Relaxed structures: In4AsSb3

One point defect at a time was put into In4AsSb3: Sb-on-In antisite (site 1 of 4); Sb vacancy (site 1 of 3). The perfect cell has 32 atoms. Its lattice was held, and the atoms relaxed.

In4AsSb3 (Pm), relaxed in r2SCAN+rVV10:
{"group": "Pm", "cell": {"a": 7.453, "b": 4.522, "c": 7.834, "beta": 90.06}, "sites": [["As", "1a", 0.8654, 0, 0.6698], ["In", "1a", 0.5094, 0, 0.6658], ["In", "1a", 0.9799, 0, 0.3489], ["In", "1b", 0.4825, 0.5, 0.164], ["In", "1b", 0.9813, 0.5, 0.8213], ["Sb", "1a", 0.3586, 0, 0.3382], ["Sb", "1b", 0.3626, 0.5, 0.8261], ["Sb", "1b", 0.8602, 0.5, 0.1659]]}

A neutral Sb-on-In antisite (site 1 of 4) in In4AsSb3 (Pm), 32-atom cell, relaxed in r2SCAN:
32
Lattice="-7.4836 0 -7.8684 7.4913 0 -7.8757 -7.4874 -9.0989 0.0036" pbc="T T T"
Sb -1.036 -2.284 -14.447
Sb -4.837 -4.488 -13.013
In -0.192 -0.001 -13.011
In -3.664 -9.096 -10.457
In -3.664 -4.553 -10.457
As -8.493 -4.548 -10.469
As -1.007 -4.537 -10.474
In -3.665 -0.026 -10.51
As -1.005 -0.001 -10.473
In -7.624 -6.824 -9.306
In -0.177 -6.824 -9.304
In -7.627 -2.279 -9.28
In -0.14 -2.271 -9.283
Sb -4.768 -6.824 -9.224
Sb -4.773 -2.271 -9.235
Sb 2.715 -2.278 -9.238
Sb -11.34 -6.824 -6.577
In -3.89 -6.824 -6.559
Sb -1.051 -6.824 -6.58
In -3.865 -2.266 -6.586
Sb -1.04 -2.266 -6.575
In 3.623 -2.283 -6.589
Sb -8.357 -6.824 -6.547
Sb -4.777 -4.53 -5.213
Sb 2.71 -0.02 -5.217
In -7.607 -4.516 -5.109
In -0.196 -4.548 -5.139
Sb -4.841 -0.062 -5.141
In -0.12 -0.034 -5.112
In -3.669 -4.523 -2.638
As -1.01 -0.013 -2.602
Sb -4.821 -6.824 -1.492

A neutral Sb-on-In antisite (site 1 of 4) in In4AsSb3 (Pm), 32-atom cell, relaxed in PBEsol:
32
Lattice="-7.4369 0 -7.8226 7.4453 0 -7.8305 -7.4411 -9.0554 0.0039" pbc="T T T"
Sb -1.03 -2.263 -14.368
Sb -4.78 -4.442 -12.931
In -0.17 -0.002 -12.945
In -3.622 -9.035 -10.379
As -8.422 -4.517 -10.424
In -3.622 -4.548 -10.379
As -0.978 -4.526 -10.406
In -3.626 -0.04 -10.444
As -0.981 -0.011 -10.427
In -7.605 -6.792 -9.273
Sb -4.758 -6.792 -9.16
In -0.16 -6.792 -9.233
In -7.585 -2.266 -9.23
Sb -4.745 -2.273 -9.192
In -0.144 -2.262 -9.234
Sb 2.696 -2.254 -9.196
In -3.848 -2.287 -6.556
In 3.594 -2.241 -6.56
Sb -11.304 -6.792 -6.527
Sb -8.365 -6.792 -6.529
In -3.868 -6.792 -6.514
Sb -1.038 -6.792 -6.534
Sb -1.034 -2.265 -6.541
Sb -4.774 -4.521 -5.169
Sb 2.667 -0.007 -5.173
In -7.595 -4.495 -5.086
In -0.174 -4.526 -5.119
Sb -4.784 -0.086 -5.105
In -0.154 -0.033 -5.09
In -3.63 -4.488 -2.617
As -0.983 -0.002 -2.58
Sb -4.756 -6.792 -1.476

A neutral Sb-on-In antisite (site 1 of 4) in In4AsSb3 (Pm), 32-atom cell, relaxed in r2SCAN+rVV10:
32
Lattice="-7.4489 0 -7.8298 7.4568 0 -7.8373 -7.4528 -9.0448 0.0038" pbc="T T T"
Sb -1.031 -2.271 -14.379
Sb -4.816 -4.466 -12.946
In -0.192 0 -12.948
In -3.643 -0.028 -10.458
In -3.643 -9.039 -10.403
As -8.451 -4.521 -10.417
In -3.643 -4.528 -10.403
As -1 -4.509 -10.42
As -0.998 -0.001 -10.421
In -7.592 -6.784 -9.26
In -0.176 -6.784 -9.26
Sb -4.751 -6.784 -9.177
In -7.591 -2.266 -9.234
Sb -4.753 -2.258 -9.191
In -0.138 -2.256 -9.238
Sb 2.7 -2.264 -9.195
Sb -11.286 -6.784 -6.55
Sb -1.048 -6.784 -6.552
In 3.606 -2.275 -6.559
In -3.847 -2.247 -6.556
Sb -8.316 -6.784 -6.514
In -3.875 -6.784 -6.526
Sb -1.035 -2.252 -6.545
Sb -4.755 -4.499 -5.186
Sb 2.698 -0.023 -5.19
In -7.571 -4.487 -5.08
In -0.196 -4.523 -5.114
Sb -4.82 -0.057 -5.112
In -0.118 -0.036 -5.084
In -3.647 -4.495 -2.625
As -1.004 -0.014 -2.587
Sb -4.803 -6.784 -1.492

A neutral Sb vacancy (site 1 of 3) in In4AsSb3 (Pm), 32-atom cell, relaxed in r2SCAN:
31
Lattice="-7.4836 0 -7.8684 7.4913 0 -7.8757 -7.4874 -9.0989 0.0036" pbc="T T T"
Sb -1.078 -2.29 -14.453
Sb -4.637 -4.666 -13.121
In -0.033 -0.003 -13.065
As -8.559 -4.491 -10.561
As -1.071 -0.059 -10.565
In -11.276 -9.02 -10.51
In -3.698 -4.534 -10.46
In 3.79 -0.016 -10.464
As -1.011 -4.619 -10.435
In -7.539 -6.824 -9.798
In -0.136 -2.301 -9.311
In -7.623 -2.248 -9.307
Sb -4.783 -6.824 -9.186
In 0.001 -6.824 -9.18
Sb 2.719 -2.3 -9.214
Sb -4.769 -2.25 -9.21
Sb -12.009 -6.824 -8.907
Sb -1.082 -2.26 -6.581
In -3.926 -6.824 -6.481
Sb -1.081 -6.824 -6.544
In -3.937 -2.32 -6.508
In 3.551 -2.23 -6.512
In -10.409 -6.824 -6.318
Sb -5.045 -9.058 -5.199
Sb -12.128 -8.983 -5.245
In -7.984 -8.869 -5.211
In -7.984 -4.78 -5.211
Sb -5.045 -4.59 -5.199
In -0.037 -4.547 -5.193
As -8.502 -9.03 -2.559
In -3.792 -4.629 -2.642

A neutral Sb vacancy (site 1 of 3) in In4AsSb3 (Pm), 32-atom cell, relaxed in PBEsol:
31
Lattice="-7.4369 0 -7.8226 7.4453 0 -7.8305 -7.4411 -9.0554 0.0039" pbc="T T T"
Sb -1.066 -2.272 -14.366
Sb -4.587 -4.675 -13.069
In -7.46 -9.046 -12.981
As -8.515 -4.466 -10.501
As -1.074 -0.061 -10.505
In -11.217 -8.968 -10.449
As -1.003 -4.601 -10.371
In -3.68 -4.519 -10.408
In 3.761 -0.009 -10.412
In -7.518 -6.792 -9.704
In -0.135 -2.288 -9.259
In -7.576 -2.24 -9.255
Sb 2.705 -2.287 -9.164
Sb -4.736 -2.241 -9.16
Sb -4.763 -6.792 -9.132
In 0.012 -6.792 -9.123
Sb -11.922 -6.792 -8.824
Sb -1.082 -6.792 -6.509
In -3.915 -2.308 -6.466
Sb -1.07 -2.256 -6.54
In 3.527 -2.219 -6.469
In -3.913 -6.792 -6.44
In -10.251 -6.792 -6.3
Sb -5.036 -9.018 -5.166
Sb -12.032 -8.908 -5.239
In -7.955 -8.82 -5.185
In -7.955 -4.763 -5.185
Sb -5.036 -4.565 -5.166
In -0.023 -4.537 -5.159
In -3.78 -4.615 -2.626
As -8.449 -8.982 -2.541

A neutral Sb vacancy (site 1 of 3) in In4AsSb3 (Pm), 32-atom cell, relaxed in r2SCAN+rVV10:
31
Lattice="-7.4489 0 -7.8298 7.4568 0 -7.8373 -7.4528 -9.0448 0.0038" pbc="T T T"
Sb -1.071 -2.269 -14.383
Sb -4.603 -4.653 -13.061
In -7.473 -9.042 -12.99
In -11.227 -8.967 -10.461
As -8.524 -4.461 -10.505
As -1.071 -0.061 -10.509
As -1.002 -4.6 -10.398
In -3.678 -4.512 -10.405
In 3.775 -0.01 -10.408
In -7.527 -6.784 -9.708
In -0.139 -2.294 -9.271
In -7.592 -2.228 -9.267
Sb 2.703 -2.284 -9.166
Sb -4.75 -2.238 -9.163
Sb -4.774 -6.784 -9.13
In 0.011 -6.784 -9.136
Sb -11.943 -6.784 -8.851
Sb -1.075 -6.784 -6.513
In -3.92 -2.309 -6.47
Sb -1.075 -2.253 -6.55
In 3.533 -2.214 -6.474
In -3.905 -6.784 -6.444
In -10.317 -6.784 -6.303
Sb -5.039 -9.003 -5.17
Sb -12.06 -8.914 -5.223
In -7.963 -8.799 -5.211
In -7.963 -4.768 -5.211
Sb -5.039 -4.565 -5.17
In -0.025 -4.525 -5.161
As -8.458 -8.968 -2.561
In -3.778 -4.6 -2.631
